Ge6SnS3Se4 (Cm)

This crystal was built from Pb6SnS3Se4 (Cm; itself made from PbSe by substitution) by replacing Pb by Ge.

How was it computed?
The geometry is from PBEsol (VASP, 500 eV cutoff) under symmetry constraints. Single-point runs followed with r2SCAN (VASP). Values from the machine-learned potential MACE-MPA-0 follow a separate relaxation.

Computing times, on virtual CPUs of a shared Intel Xeon server
Method | k-points | One run
PBEsol (VASP) | 9×9×4 | 3 min on 12 CPUs
r2SCAN (VASP) | 9×9×4 | 8.3 min on 16 CPUs
MACE-MPA-0 | n/a | under 1 s on 1 CPU
One run is the wall time to compute the 14-atom cell from scratch, at fixed geometry with those k-points, plus any analysis of its bands, orbitals and charges, which differs between methods.

The formation energy's elemental references include the S8 molecule.

Where are the atoms?
data_Ge6SnS3Se4
_symmetry_space_group_name_H-M 'Cm'
_symmetry_Int_Tables_number 8
_cell_length_a 17.283
_cell_length_b 3.896
_cell_length_c 9.586
_cell_angle_alpha 90
_cell_angle_beta 110.7
_cell_angle_gamma 90
loop_
_atom_site_label
_atom_site_fract_x
_atom_site_fract_y
_atom_site_fract_z
S1 0.2947 0 0.3722
S2 0.7193 0 0.6301
S3 0.4421 0 0.7943
Se1 0.8647 0 0.087
Se2 0.1482 0 0.9443
Se3 0.5746 0 0.2201
Se4 0.0077 0 0.5111
Sn1 0.2827 0 0.8393
Ge1 0.9941 0 0.9862
Ge2 0.4197 0 0.2869
Ge3 0.8456 0 0.5544
Ge4 0.707 0 0.1422
Ge5 0.1373 0 0.4215
Ge6 0.5622 0 0.7103

Sn has 3 S at 2.73 to 2.94 and 3 Se at 2.84 to 3.01 Å.

What does the calculation predict?
Property | Method and value
Band gap (eV) | r2SCAN gives 0.18
Formation energy (eV/atom) | PBEsol gives −0.272, MACE-MPA-0 gives −0.239
Volume per atom (Å³) | PBEsol gives 21.57, MACE-MPA-0 gives 23.21
Bulk modulus (GPa) | MACE-MPA-0 gives 35

What is known of its stability?
At 0 K, MACE-MPA-0 finds no imaginary vibration in a supercell of 56 atoms.